Relaxed structures: Ba2SrTi3O9

One point defect at a time was put into Ba2SrTi3O9: O vacancy (site 5 of 5); Ti vacancy (site 1 of 2); Ba vacancy. The perfect cell has 30 atoms. Its lattice was held, and the atoms relaxed.

Ba2SrTi3O9 (Pm), relaxed in PBEsol (Quantum ESPRESSO):
{"group": "Pm", "cell": {"a": 5.626, "b": 3.928, "c": 8.861, "beta": 108.51}, "sites": [["Ba", "1a", 0.3319, 0, 0.3338], ["Ba", "1a", 0.998, 0, 0.6662], ["O", "1a", 0.1816, 0, 0], ["O", "1a", 0.5141, 0, 0.6734], ["O", "1a", 0.8408, 0, 0.3266], ["O", "1b", 0.0071, 0.5, 0.1626], ["O", "1b", 0.1818, 0.5, 0.5038], ["O", "1b", 0.3514, 0.5, 0.8364], ["O", "1b", 0.515, 0.5, 0.1637], ["O", "1b", 0.6781, 0.5, 0.4963], ["O", "1b", 0.8445, 0.5, 0.8375], ["Sr", "1a", 0.6555, 0, 0.9999], ["Ti", "1b", 0.1519, 0.5, 0.9999], ["Ti", "1b", 0.4896, 0.5, 0.6707], ["Ti", "1b", 0.8188, 0.5, 0.3291]]}

A neutral O vacancy (site 5 of 5) in Ba2SrTi3O9 (Pm), 30-atom cell, spin-polarized, relaxed in PBEsol (Quantum ESPRESSO):
29
Lattice="-3.9285 0 -5.6265 3.9285 0 -5.6265 0 -8.4024 -2.8132" pbc="T T T"
Ba 0 -5.565 -13.109
Ti -1.963 -5.635 -10.295
Ti 1.963 -5.635 -10.295
Ba 0 -2.841 -10.293
O 0 -5.688 -10.245
O -2.042 -7.059 -8.885
O 2.042 -7.059 -8.885
O -1.964 -4.199 -8.887
O 1.964 -4.199 -8.887
O -1.885 -1.341 -8.892
O 1.885 -1.341 -8.892
O 0 -8.397 -7.48
Ba 0 -5.562 -7.48
Ti -1.966 -2.774 -7.482
Ti 1.966 -2.774 -7.482
Sr 0 0 -7.456
O 0 -2.724 -7.432
O -2.041 -7.058 -6.078
O 2.041 -7.058 -6.078
O -1.982 -4.2 -6.076
O 1.982 -4.2 -6.076
O -2.042 -1.342 -6.068
O 2.042 -1.342 -6.068
O 0 -5.676 -4.717
Ba 0 -2.843 -4.669
Ti -1.887 -0.003 -4.668
Ti 1.887 -0.003 -4.668
O 0 -2.712 -1.905
Sr 0 0 -1.881

A neutral Ti vacancy (site 1 of 2) in Ba2SrTi3O9 (Pm), 30-atom cell, spin-polarized, relaxed in PBEsol (Quantum ESPRESSO):
29
Lattice="-3.9285 0 -5.6265 3.9285 0 -5.6265 0 -8.4024 -2.8132" pbc="T T T"
O -0.008 -8.362 -13.137
Ti -1.964 -5.688 -10.324
O 0.009 -5.748 -10.29
Ti 1.964 -5.6 -10.286
Ba -0.013 -2.81 -10.312
O 1.964 -4.306 -9.061
O 1.964 -7.027 -8.886
O -1.964 -4.188 -8.86
O -1.964 -6.952 -8.796
O -1.964 -1.344 -8.834
Ti -1.964 -8.358 -7.592
O 0.008 -8.362 -7.51
Ba 0.083 -5.477 -7.487
Ba 3.845 -5.477 -7.487
Ti -1.964 -2.768 -7.522
O -0.12 -2.701 -7.48
Sr 0.091 -0.118 -7.5
O -1.964 -4.287 -6.118
O -1.964 -7.153 -6.035
O 1.964 -7.069 -5.982
O -1.964 -1.376 -6.039
O 1.964 -4.327 -5.878
O 1.964 -1.305 -5.942
O -0.009 -5.748 -4.663
Ba 0.013 -2.81 -4.686
Ti 1.964 0 -4.72
O -1.964 -1.086 -3.22
O 0.12 -2.701 -1.854
Sr -0.091 -0.118 -1.874

A neutral Ba vacancy in Ba2SrTi3O9 (Pm), 30-atom cell, spin-polarized, relaxed in PBEsol (Quantum ESPRESSO):
29
Lattice="-3.9285 0 -5.6265 3.9285 0 -5.6265 0 -8.4024 -2.8132" pbc="T T T"
Ba 0 -5.573 -13.092
O 0 -8.371 -13.043
O 0 -5.717 -10.257
O -1.976 -7.048 -8.835
O 1.976 -7.048 -8.835
O -1.994 -4.2 -8.834
O 1.994 -4.2 -8.834
O -1.996 -1.35 -8.809
O 1.996 -1.35 -8.809
Ti -1.958 -2.763 -7.583
Ti 1.958 -2.763 -7.583
Sr 0 -0.022 -7.574
Ba 0 -5.607 -7.525
O 0 -2.741 -7.424
O -1.929 -4.251 -6.055
O 1.929 -4.251 -6.055
O -1.936 -1.344 -6.09
O 1.936 -1.344 -6.09
O -1.958 -7.023 -5.983
O 1.958 -7.023 -5.983
Ti -1.996 -0.057 -4.759
Ti 1.996 -0.057 -4.759
Sr 0 -8.395 -4.698
Ti -1.989 -5.562 -4.741
Ti 1.989 -5.562 -4.741
Ba 0 -2.801 -4.703
O 0 -5.653 -4.621
O 0 -0.009 -4.613
O 0 -2.743 -1.876
